Relaxed structures: HfZrTi2N4

In HfZrTi2N4, one Hf atom in 4 was replaced by V, W or Pb. All runs used one cell of 32 atoms, in which the atoms and the lattice relaxed.

HfZrTi2N4 (Cmmm), relaxed in PBE (VASP):
{"group": "Cmmm", "cell": {"a": 6.279, "b": 8.848, "c": 3.137}, "sites": [["Hf", "2b", 0, 0.5, 0], ["N", "4h", 0.2452, 0.5, 0.5], ["N", "4i", 0, 0.2521, 0], ["Ti", "4f", 0.25, 0.25, 0.5], ["Zr", "2a", 0, 0, 0]]}

V substituting for Hf in HfZrTi2N4 (Cmmm), 1 in 4, spin-polarized, relaxed in PBE (VASP):
{"group": "Immm", "cell": {"a": 6.25, "b": 8.791, "c": 12.471}, "sites": [["Hf", "2d", 0, 0.5, 0], ["Hf", "4j", 0, 0.5, 0.2528], ["N", "4g", 0, 0.2517, 0], ["N", "4h", 0, 0.2568, 0.5], ["N", "8l", 0, 0.2519, 0.2485], ["N", "8m", 0.243, 0.5, 0.3772], ["N", "8m", 0.245, 0.5, 0.1257], ["Ti", "16o", 0.2439, 0.2541, 0.378], ["V", "2b", 0, 0.5, 0.5], ["Zr", "2a", 0, 0, 0], ["Zr", "2c", 0, 0, 0.5], ["Zr", "4i", 0, 0, 0.2512]]}

W substituting for Hf in HfZrTi2N4 (Cmmm), 1 in 4, relaxed in PBE (VASP):
{"group": "Immm", "cell": {"a": 6.259, "b": 8.813, "c": 12.502}, "sites": [["Hf", "2d", 0, 0.5, 0], ["Hf", "4j", 0, 0.5, 0.2523], ["N", "4g", 0, 0.2517, 0], ["N", "4h", 0, 0.2539, 0.5], ["N", "8l", 0, 0.2522, 0.2487], ["N", "8m", 0.2448, 0.5, 0.1257], ["N", "8m", 0.246, 0.5, 0.3757], ["Ti", "16o", 0.2466, 0.2528, 0.3763], ["W", "2b", 0, 0.5, 0.5], ["Zr", "2a", 0, 0, 0], ["Zr", "2c", 0, 0, 0.5], ["Zr", "4i", 0, 0, 0.2514]]}

Pb substituting for Hf in HfZrTi2N4 (Cmmm), 1 in 4, relaxed in PBE (VASP):
{"group": "Immm", "cell": {"a": 6.357, "b": 8.916, "c": 12.677}, "sites": [["Hf", "2d", 0, 0.5, 0], ["Hf", "4j", 0, 0.5, 0.2491], ["N", "4g", 0, 0.2513, 0], ["N", "4h", 0, 0.2408, 0.5], ["N", "8l", 0, 0.2523, 0.252], ["N", "8m", 0.2379, 0, 0.1327], ["N", "8m", 0.2421, 0.5, 0.1241], ["Pb", "2b", 0, 0.5, 0.5], ["Ti", "16o", 0.2434, 0.2528, 0.1303], ["Zr", "2a", 0, 0, 0], ["Zr", "2c", 0, 0, 0.5], ["Zr", "4i", 0, 0, 0.2576]]}
